Ag4SnSb (P4/mmm)

The starting structure is a calculated one from the Alexandria database (agm003744697).

Structure relaxed by r2SCAN in our DFT code. Also run on that structure: the hybrid HISS+SOC (our DFT code). Relaxed separately: the hybrid HSE06 (our DFT code) and PBEsol (our DFT code).

Computing times, on virtual CPUs of a shared AMD EPYC server
Method | k-points | One run
r2SCAN (our DFT code) | 10×10×5 | 58 s on 1 CPU
r2SCAN (VASP) | 10×10×5 | not given
PBEsol (our DFT code) | 10×10×5 | 34 s on 1 CPU
MS-PBEl (VASP) | 10×10×5 | not given
r2SCAN+SOC (our DFT code) | 10×10×5 | 63 s on 2 CPUs
HISS+SOC (our DFT code) | 8×8×4 | 4.1 min on 16 CPUs
HSE06 (our DFT code) | 8×8×4 | 54 s on 4 CPUs
One run is the wall time to compute the 6-atom cell from scratch, at fixed geometry with those k-points, plus any analysis of its bands, orbitals and charges, which differs between methods.

HSE06 tends to make a metal's bands too wide and its moments too large, so a GGA is often nearer to measurement. HISS+SOC tends to make a metal's bands too wide and its moments too large, so a GGA is often nearer to measurement. HISS is a doubly range-separated hybrid on PBE, with exact exchange only at middle range. The density of states is a broadened average over interpolated bands, and can be 20% or more from the value at the Fermi level itself.

The crystal is tetragonal (P4/mmm). Its primitive cell in POSCAR format:
Ag4SnSb
1.0
3.7715 0 0
0 3.7715 0
0 0 8.5961
Ag Sn Sb
4 1 1
Direct
0 0 0.3299
0 0 0.6701
0.5 0.5 0.1668
0.5 0.5 0.8332
0 0 0
0.5 0.5 0.5

Property | Method and value
Formation energy (eV/atom) | r2SCAN gives 0.104, HSE06 gives 0.054, PBEsol gives 0.037
Volume per atom (Å³) | r2SCAN gives 20.38, HSE06 gives 20.48, PBEsol gives 19.51
Density of states at E_F (states/eV per atom) | r2SCAN gives 0.35, HSE06 gives 0.29, PBEsol gives 0.33, HISS+SOC gives 0.27
Highest phonon at Γ (cm⁻¹) | PBEsol gives 147

It has no band gap in r2SCAN. It has none in HISS+SOC or HSE06 either.

At 0 K, the machine-learned potential PET-OMat-S finds almost no stiffness against one strain. In r2SCAN it is unstable against its elements.